Relaxed structures: AuAl2

In AuAl2, one Al atom in 32 was replaced by Li or Cu. All runs used one cell of 48 atoms, in which the atoms and the lattice relaxed.

AuAl2 (Fm-3m), relaxed in vdW-DF3-opt1 (Quantum ESPRESSO):
{"group": "Fm-3m", "cell": {"a": 6.018}, "sites": [["Al", "8c", 0.25, 0.25, 0.25], ["Au", "4a", 0, 0, 0]]}

AuAl2 (Fm-3m), relaxed in HISS (our DFT code):
{"group": "Fm-3m", "cell": {"a": 6.003}, "sites": [["Al", "8c", 0.25, 0.25, 0.25], ["Au", "4a", 0, 0, 0]]}

Li substituting for Al in AuAl2 (Fm-3m), 1 in 32, relaxed in r2SCAN (our DFT code):
{"group": "I-43m", "cell": {"a": 12.024}, "sites": [["Al", "6b", 0, 0, 0.5], ["Al", "8c", 0.2481, 0.2481, 0.7519], ["Al", "12d", 0, 0.25, 0.5], ["Al", "12e", 0, 0, 0.2473], ["Al", "24g", 0.0002, 0.2495, 0.7505], ["Au", "8c", 0.1275, 0.1275, 0.1275], ["Au", "24g", 0.1246, 0.3752, 0.3752], ["Li", "2a", 0, 0, 0]]}

Li substituting for Al in AuAl2 (Fm-3m), 1 in 32, relaxed in PBEsol (our DFT code):
{"group": "I-43m", "cell": {"a": 12.006}, "sites": [["Al", "6b", 0, 0, 0.5], ["Al", "8c", 0.2481, 0.2481, 0.7519], ["Al", "12d", 0, 0.25, 0.5], ["Al", "12e", 0, 0, 0.2464], ["Al", "24g", 0, 0.2497, 0.7503], ["Au", "8c", 0.1276, 0.1276, 0.1276], ["Au", "24g", 0.1246, 0.1246, 0.6248], ["Li", "2a", 0, 0, 0]]}

Li substituting for Al in AuAl2 (Fm-3m), 1 in 32, relaxed in vdW-DF3-opt1 (Quantum ESPRESSO):
{"group": "I-43m", "cell": {"a": 12.036}, "sites": [["Al", "6b", 0, 0, 0.5], ["Al", "8c", 0.248, 0.248, 0.752], ["Al", "12d", 0, 0.25, 0.5], ["Al", "12e", 0, 0, 0.2462], ["Al", "24g", 0, 0.2498, 0.7502], ["Au", "8c", 0.1275, 0.1275, 0.1275], ["Au", "24g", 0.1246, 0.1246, 0.6248], ["Li", "2a", 0, 0, 0]]}

Li substituting for Al in AuAl2 (Fm-3m), 1 in 32, relaxed in r2SCAN+SOC (our DFT code):
{"group": "I-43m", "cell": {"a": 11.991}, "sites": [["Al", "6b", 0, 0, 0.5], ["Al", "8c", 0.2482, 0.2482, 0.7518], ["Al", "12d", 0, 0.25, 0.5], ["Al", "12e", 0, 0, 0.247], ["Al", "24g", 0.0001, 0.2495, 0.7505], ["Au", "8c", 0.1276, 0.1276, 0.1276], ["Au", "24g", 0.1246, 0.3752, 0.3752], ["Li", "2a", 0, 0, 0]]}

Li substituting for Al in AuAl2 (Fm-3m), 1 in 32, relaxed in HSE06 (our DFT code):
{"group": "I-43m", "cell": {"a": 12.037}, "sites": [["Al", "6b", 0, 0, 0.5], ["Al", "8c", 0.2479, 0.2479, 0.7521], ["Al", "12d", 0, 0.25, 0.5], ["Al", "12e", 0, 0, 0.2473], ["Al", "24g", 0.0003, 0.2494, 0.7506], ["Au", "8c", 0.1273, 0.1273, 0.1273], ["Au", "24g", 0.1246, 0.3751, 0.3751], ["Li", "2a", 0, 0, 0]]}

Li substituting for Al in AuAl2 (Fm-3m), 1 in 32, relaxed in HISS (our DFT code):
{"group": "I-43m", "cell": {"a": 12.011}, "sites": [["Al", "6b", 0, 0, 0.5], ["Al", "8c", 0.2478, 0.2478, 0.7522], ["Al", "12d", 0, 0.25, 0.5], ["Al", "12e", 0, 0, 0.248], ["Al", "24g", 0.0004, 0.2492, 0.7508], ["Au", "8c", 0.1272, 0.1272, 0.1272], ["Au", "24g", 0.1244, 0.3749, 0.3749], ["Li", "2a", 0, 0, 0]]}

Cu substituting for Al in AuAl2 (Fm-3m), 1 in 32, relaxed in r2SCAN (our DFT code):
{"group": "I-43m", "cell": {"a": 12.011}, "sites": [["Al", "6b", 0, 0, 0.5], ["Al", "8c", 0.2488, 0.2488, 0.7512], ["Al", "12d", 0, 0.25, 0.5], ["Al", "12e", 0, 0, 0.245], ["Al", "24g", 0, 0.2506, 0.7494], ["Au", "8c", 0.1272, 0.1272, 0.1272], ["Au", "24g", 0.1245, 0.1245, 0.6255], ["Cu", "2a", 0, 0, 0]]}

Cu substituting for Al in AuAl2 (Fm-3m), 1 in 32, relaxed in PBEsol (our DFT code):
{"group": "I-43m", "cell": {"a": 11.994}, "sites": [["Al", "6b", 0, 0, 0.5], ["Al", "8c", 0.2485, 0.2485, 0.7515], ["Al", "12d", 0, 0.25, 0.5], ["Al", "12e", 0, 0, 0.2432], ["Al", "24g", 0.0003, 0.2509, 0.2509], ["Au", "8c", 0.1277, 0.1277, 0.1277], ["Au", "24g", 0.1241, 0.1241, 0.6259], ["Cu", "2a", 0, 0, 0]]}

Cu substituting for Al in AuAl2 (Fm-3m), 1 in 32, relaxed in vdW-DF3-opt1 (Quantum ESPRESSO):
{"group": "I-43m", "cell": {"a": 12.022}, "sites": [["Al", "6b", 0, 0, 0.5], ["Al", "8c", 0.2483, 0.2483, 0.7517], ["Al", "12d", 0, 0.25, 0.5], ["Al", "12e", 0, 0, 0.243], ["Al", "24g", 0.0002, 0.251, 0.251], ["Au", "8c", 0.1279, 0.1279, 0.1279], ["Au", "24g", 0.124, 0.124, 0.6259], ["Cu", "2a", 0, 0, 0]]}

Cu substituting for Al in AuAl2 (Fm-3m), 1 in 32, relaxed in r2SCAN+SOC (our DFT code):
{"group": "I-43m", "cell": {"a": 11.98}, "sites": [["Al", "6b", 0, 0, 0.5], ["Al", "8c", 0.2489, 0.2489, 0.7511], ["Al", "12d", 0, 0.25, 0.5], ["Al", "12e", 0, 0, 0.2451], ["Al", "24g", 0.0001, 0.2505, 0.2505], ["Au", "8c", 0.1271, 0.1271, 0.1271], ["Au", "24g", 0.1246, 0.1246, 0.6255], ["Cu", "2a", 0, 0, 0]]}

Cu substituting for Al in AuAl2 (Fm-3m), 1 in 32, relaxed in HSE06 (our DFT code):
{"group": "I-43m", "cell": {"a": 12.027}, "sites": [["Al", "6b", 0, 0, 0.5], ["Al", "8c", 0.2481, 0.2481, 0.7519], ["Al", "12d", 0, 0.25, 0.5], ["Al", "12e", 0, 0, 0.2443], ["Al", "24g", 0.0001, 0.2507, 0.7493], ["Au", "8c", 0.1281, 0.1281, 0.1281], ["Au", "24g", 0.1242, 0.1242, 0.6255], ["Cu", "2a", 0, 0, 0]]}

Cu substituting for Al in AuAl2 (Fm-3m), 1 in 32, relaxed in HISS (our DFT code):
{"group": "I-43m", "cell": {"a": 12.001}, "sites": [["Al", "6b", 0, 0, 0.5], ["Al", "8c", 0.248, 0.248, 0.752], ["Al", "12d", 0, 0.25, 0.5], ["Al", "12e", 0, 0, 0.2448], ["Al", "24g", 0.0002, 0.2506, 0.7494], ["Au", "8c", 0.128, 0.128, 0.128], ["Au", "24g", 0.1244, 0.1244, 0.6254], ["Cu", "2a", 0, 0, 0]]}
